Relaxed structures: PbCrO3

In PbCrO3, every Cr atom was replaced by Ti or Hf. Each began in the structure of PbCrO3, and the atoms and the lattice relaxed within its symmetry.

PbCrO3 (Pm-3m), spin-polarized, not the ground state, unstable to distortion according to a learned potential, relaxed in r2SCAN (VASP):
{"group": "Pm-3m", "cell": {"a": 3.855}, "sites": [["Cr", "1a", 0, 0, 0], ["O", "3d", 0, 0, 0.5], ["Pb", "1b", 0.5, 0.5, 0.5]]}

PbCrO3 (Pm-3m), spin-polarized, not the ground state, unstable to distortion according to a learned potential, relaxed in PBEsol (VASP):
{"group": "Pm-3m", "cell": {"a": 3.828}, "sites": [["Cr", "1a", 0, 0, 0], ["O", "3d", 0, 0, 0.5], ["Pb", "1b", 0.5, 0.5, 0.5]]}

PbCrO3 (Pm-3m), spin-polarized, not the ground state, unstable to distortion according to a learned potential, relaxed in TPSS (VASP):
{"group": "Pm-3m", "cell": {"a": 3.845}, "sites": [["Cr", "1a", 0, 0, 0], ["O", "3d", 0, 0, 0.5], ["Pb", "1b", 0.5, 0.5, 0.5]]}

PbCrO3 (Pm-3m), spin-polarized, not the ground state, unstable to distortion according to a learned potential, relaxed in LDA (SIESTA):
{"group": "Pm-3m", "cell": {"a": 3.798}, "sites": [["Cr", "1a", 0, 0, 0], ["O", "3d", 0, 0, 0.5], ["Pb", "1b", 0.5, 0.5, 0.5]]}

PbHfO3 (Pm-3m), unstable to distortion according to a learned potential, relaxed in TPSS (VASP):
{"group": "Pm-3m", "cell": {"a": 4.127}, "sites": [["Hf", "1a", 0, 0, 0], ["O", "3d", 0, 0, 0.5], ["Pb", "1b", 0.5, 0.5, 0.5]]}

PbTiO3 (Pm-3m), held on the lattice of PbCrO3, relaxed in r2SCAN (VASP):
{"group": "Pm-3m", "cell": {"a": 3.855}, "sites": [["O", "3d", 0, 0, 0.5], ["Pb", "1b", 0.5, 0.5, 0.5], ["Ti", "1a", 0, 0, 0]]}

PbTiO3 (Pm-3m), held on the lattice of PbCrO3, relaxed in PBEsol (VASP):
{"group": "Pm-3m", "cell": {"a": 3.828}, "sites": [["O", "3d", 0, 0, 0.5], ["Pb", "1b", 0.5, 0.5, 0.5], ["Ti", "1a", 0, 0, 0]]}

PbTiO3 (Pm-3m), held on the lattice of PbCrO3, relaxed in TPSS (VASP):
{"group": "Pm-3m", "cell": {"a": 3.845}, "sites": [["O", "3d", 0, 0, 0.5], ["Pb", "1b", 0.5, 0.5, 0.5], ["Ti", "1a", 0, 0, 0]]}

PbTiO3 (Pm-3m), held on the lattice of PbCrO3, relaxed in LDA (SIESTA):
{"group": "Pm-3m", "cell": {"a": 3.798}, "sites": [["O", "3d", 0, 0, 0.5], ["Pb", "1b", 0.5, 0.5, 0.5], ["Ti", "1a", 0, 0, 0]]}
